Relaxed structures: Zr5TiN6

In Zr5TiN6, one Zr atom in 10 (site 1 of 3) was replaced by Nb or Hf. All runs used one cell of 24 atoms, in which the atoms and the lattice relaxed.

Nb substituting for Zr (site 1 of 3) in Zr5TiN6 (Pmmm), 1 in 10, relaxed in r2SCAN (VASP):
24
Lattice="-3.198 4.5233 0 -3.198 -4.5233 0 3.198 0 9.5964" pbc="T T T"
Zr -3.198 -2.262 0.009
N -1.6 -2.262 1.626
Zr -4.797 0 1.631
Zr -1.599 0 1.631
N -1.598 2.262 1.626
Zr -3.198 2.262 3.238
Zr -3.198 -2.262 3.275
N -3.198 -0.002 3.297
N 0 0.002 3.297
N -1.6 -2.262 4.811
Ti -1.599 0 4.82
Ti 1.599 0 4.82
N -1.598 2.262 4.811
N -3.198 0.002 6.306
N 0 -0.002 6.306
Zr 0 -2.262 6.35
Nb 0 2.262 6.355
Zr -1.599 0 7.937
Zr 1.599 0 7.937
N -1.594 -2.262 7.969
N -1.604 2.262 7.969
N -3.198 -0.003 9.576
N 0 0.003 9.576
Zr 0 2.262 9.581

Nb substituting for Zr (site 1 of 3) in Zr5TiN6 (Pmmm), 1 in 10, relaxed in PBEsol (VASP):
24
Lattice="-3.1731 4.4902 0 -3.1731 -4.4902 0 3.1731 0 9.5277" pbc="T T T"
Zr -3.173 -2.245 0.001
N -1.587 -2.245 1.612
Zr -4.76 0 1.622
Zr -1.587 0 1.622
N -1.586 2.245 1.612
Zr -3.173 -2.245 3.242
Zr -3.173 2.245 3.22
N -3.173 -0.001 3.278
N 0 0.001 3.278
N -1.596 -2.245 4.783
Ti -1.587 0 4.78
Ti 1.587 0 4.78
N -1.577 2.245 4.783
Zr 0 -2.245 6.309
N -3.173 -0.008 6.254
N 0 0.008 6.254
Nb 0 2.245 6.313
N -1.592 -2.245 7.906
Zr -1.587 0 7.881
Zr 1.587 0 7.881
N -1.581 2.245 7.906
N -3.173 -0.003 9.512
N 0 0.003 9.512
Zr 0 2.245 9.518

Hf substituting for Zr (site 1 of 3) in Zr5TiN6 (Pmmm), 1 in 10, relaxed in r2SCAN (VASP):
24
Lattice="-3.2047 4.5345 0 -3.2047 -4.5345 0 3.2047 0 9.6173" pbc="T T T"
N -3.205 0 0.004
N 0 0 0.004
Zr -3.205 2.267 0.002
N -1.602 -2.267 1.63
Zr -4.807 0 1.633
Zr -1.602 0 1.633
N -1.603 2.267 1.63
Zr -3.205 -2.267 3.249
N -3.205 0.002 3.284
N 0 -0.002 3.284
Zr -3.205 2.267 3.265
N -1.626 -2.267 4.833
Ti -4.807 0 4.803
Ti -1.602 0 4.803
N -1.578 2.267 4.833
N -3.205 -0.033 6.332
N 0 0.033 6.332
Zr 0 -2.267 6.369
Hf 0 2.267 6.363
N -1.631 -2.267 7.961
Zr -1.602 0 7.989
Zr 1.602 0 7.989
N -1.573 2.267 7.961
Zr 0 -2.267 9.605

Hf substituting for Zr (site 1 of 3) in Zr5TiN6 (Pmmm), 1 in 10, relaxed in PBEsol (VASP):
24
Lattice="-3.1809 4.5034 0 -3.1809 -4.5034 0 3.1809 0 9.548" pbc="T T T"
N -3.181 -0.001 0.003
N 0 0.001 0.003
Zr -3.181 2.252 0.001
N -1.59 -2.252 1.615
Zr -4.771 0 1.625
Zr -1.59 0 1.625
N -1.591 2.252 1.615
Zr -3.181 -2.252 3.223
Zr -3.181 2.252 3.235
N -3.181 0.002 3.268
N 0 -0.002 3.268
N -1.61 -2.252 4.794
Ti -4.771 0 4.77
Ti -1.59 0 4.77
N -1.571 2.252 4.794
Zr 0 -2.252 6.325
N -3.181 -0.028 6.279
N 0 0.028 6.279
Hf 0 2.252 6.321
N -1.614 -2.252 7.911
Zr -1.59 0 7.926
Zr 1.59 0 7.926
N -1.567 2.252 7.911
Zr 0 -2.252 9.539
